Relaxed structures: Ta2NbVN4

In Ta2NbVN4, every Nb atom was replaced by Ti, Zr or Hf. Each began in the structure of Ta2NbVN4, and the atoms and the lattice relaxed within its symmetry.

Ta2NbVN4 (P4mm), not the ground state, relaxed in r2SCAN (doubtful):
{"group": "P4mm", "cell": {"a": 3.026, "c": 8.954}, "sites": [["N", "1a", 0, 0, 0.4877], ["N", "1a", 0, 0, 0.9783], ["N", "1b", 0.5, 0.5, 0.2707], ["N", "1b", 0.5, 0.5, 0.7602], ["Nb", "1a", 0, 0, 0.2447], ["Ta", "1a", 0, 0, 0.7227], ["Ta", "1b", 0.5, 0.5, 0.021], ["V", "1b", 0.5, 0.5, 0.5145]]}

Ta2NbVN4 (P4mm), not the ground state, relaxed in PBEsol (doubtful):
{"group": "P4mm", "cell": {"a": 3.023, "c": 8.812}, "sites": [["N", "1a", 0, 0, 0.4889], ["N", "1a", 0, 0, 0.9819], ["N", "1b", 0.5, 0.5, 0.269], ["N", "1b", 0.5, 0.5, 0.7581], ["Nb", "1a", 0, 0, 0.2466], ["Ta", "1a", 0, 0, 0.7256], ["Ta", "1b", 0.5, 0.5, 0.0186], ["V", "1b", 0.5, 0.5, 0.5113]]}

Ta2NbVN4 (P4mm), not the ground state, relaxed in r2SCAN+rVV10 (doubtful):
{"group": "P4mm", "cell": {"a": 3.021, "c": 8.926}, "sites": [["N", "1a", 0, 0, 0.4877], ["N", "1a", 0, 0, 0.9782], ["N", "1b", 0.5, 0.5, 0.271], ["N", "1b", 0.5, 0.5, 0.7604], ["Nb", "1a", 0, 0, 0.2445], ["Ta", "1a", 0, 0, 0.7232], ["Ta", "1b", 0.5, 0.5, 0.0205], ["V", "1b", 0.5, 0.5, 0.5144]]}

Ta2TiVN4 (P4mm), unstable to distortion according to a learned potential, relaxed in PBEsol:
{"group": "P4mm", "cell": {"a": 3.004, "c": 8.69}, "sites": [["N", "1a", 0, 0, 0.4889], ["N", "1a", 0, 0, 0.993], ["N", "1b", 0.5, 0.5, 0.2632], ["N", "1b", 0.5, 0.5, 0.7553], ["Ta", "1a", 0, 0, 0.7252], ["Ta", "1b", 0.5, 0.5, 0.0196], ["Ti", "1a", 0, 0, 0.2541], ["V", "1b", 0.5, 0.5, 0.5006]]}

Ta2TiVN4 (P4mm), unstable to distortion according to a learned potential, relaxed in r2SCAN+rVV10:
{"group": "P4mm", "cell": {"a": 3.002, "c": 8.799}, "sites": [["N", "1a", 0, 0, 0.4875], ["N", "1a", 0, 0, 0.9898], ["N", "1b", 0.5, 0.5, 0.2637], ["N", "1b", 0.5, 0.5, 0.7584], ["Ta", "1a", 0, 0, 0.7213], ["Ta", "1b", 0.5, 0.5, 0.0223], ["Ti", "1a", 0, 0, 0.2533], ["V", "1b", 0.5, 0.5, 0.5038]]}

Ta2ZrVN4 (P4mm), not the ground state, unstable to distortion according to a learned potential, relaxed in PBEsol (doubtful):
{"group": "P4mm", "cell": {"a": 3.073, "c": 8.815}, "sites": [["N", "1a", 0, 0, 0.4982], ["N", "1a", 0, 0, 0.9862], ["N", "1b", 0.5, 0.5, 0.2617], ["N", "1b", 0.5, 0.5, 0.753], ["Ta", "1a", 0, 0, 0.7305], ["Ta", "1b", 0.5, 0.5, 0.0081], ["V", "1b", 0.5, 0.5, 0.5092], ["Zr", "1a", 0, 0, 0.253]]}

Ta2ZrVN4 (P4mm), not the ground state, unstable to distortion according to a learned potential, relaxed in r2SCAN+rVV10 (doubtful):
{"group": "P4mm", "cell": {"a": 3.07, "c": 8.945}, "sites": [["N", "1a", 0, 0, 0.4957], ["N", "1a", 0, 0, 0.9801], ["N", "1b", 0.5, 0.5, 0.2643], ["N", "1b", 0.5, 0.5, 0.7575], ["Ta", "1a", 0, 0, 0.7255], ["Ta", "1b", 0.5, 0.5, 0.0122], ["V", "1b", 0.5, 0.5, 0.5131], ["Zr", "1a", 0, 0, 0.2515]]}

Ta2HfVN4 (P4mm), unstable to distortion according to a learned potential, relaxed in PBEsol:
{"group": "P4mm", "cell": {"a": 3.061, "c": 8.808}, "sites": [["Hf", "1a", 0, 0, 0.2527], ["N", "1a", 0, 0, 0.4957], ["N", "1a", 0, 0, 0.987], ["N", "1b", 0.5, 0.5, 0.2628], ["N", "1b", 0.5, 0.5, 0.754], ["Ta", "1a", 0, 0, 0.7293], ["Ta", "1b", 0.5, 0.5, 0.0076], ["V", "1b", 0.5, 0.5, 0.5109]]}

Ta2HfVN4 (P4mm), unstable to distortion according to a learned potential, relaxed in r2SCAN+rVV10:
{"group": "P4mm", "cell": {"a": 3.054, "c": 8.951}, "sites": [["Hf", "1a", 0, 0, 0.2517], ["N", "1a", 0, 0, 0.4925], ["N", "1a", 0, 0, 0.98], ["N", "1b", 0.5, 0.5, 0.2661], ["N", "1b", 0.5, 0.5, 0.759], ["Ta", "1a", 0, 0, 0.7235], ["Ta", "1b", 0.5, 0.5, 0.0127], ["V", "1b", 0.5, 0.5, 0.5145]]}

Ta2HfVN4 (P4mm), held on the lattice of Ta2NbVN4, relaxed in r2SCAN:
{"group": "P4mm", "cell": {"a": 3.026, "c": 8.955}, "sites": [["Hf", "1a", 0, 0, 0.2515], ["N", "1a", 0, 0, 0.4917], ["N", "1a", 0, 0, 0.9781], ["N", "1b", 0.5, 0.5, 0.2674], ["N", "1b", 0.5, 0.5, 0.7597], ["Ta", "1a", 0, 0, 0.7228], ["Ta", "1b", 0.5, 0.5, 0.0139], ["V", "1b", 0.5, 0.5, 0.5149]]}

Ta2HfVN4 (P4mm), held on the lattice of Ta2NbVN4, relaxed in PBEsol:
{"group": "P4mm", "cell": {"a": 3.023, "c": 8.812}, "sites": [["Hf", "1a", 0, 0, 0.2516], ["N", "1a", 0, 0, 0.4941], ["N", "1a", 0, 0, 0.9844], ["N", "1b", 0.5, 0.5, 0.265], ["N", "1b", 0.5, 0.5, 0.7558], ["Ta", "1a", 0, 0, 0.7276], ["Ta", "1b", 0.5, 0.5, 0.0099], ["V", "1b", 0.5, 0.5, 0.5117]]}

Ta2HfVN4 (P4mm), held on the lattice of Ta2NbVN4, relaxed in r2SCAN+rVV10:
{"group": "P4mm", "cell": {"a": 3.021, "c": 8.925}, "sites": [["Hf", "1a", 0, 0, 0.2511], ["N", "1a", 0, 0, 0.4916], ["N", "1a", 0, 0, 0.978], ["N", "1b", 0.5, 0.5, 0.2678], ["N", "1b", 0.5, 0.5, 0.7597], ["Ta", "1a", 0, 0, 0.7233], ["Ta", "1b", 0.5, 0.5, 0.014], ["V", "1b", 0.5, 0.5, 0.5146]]}
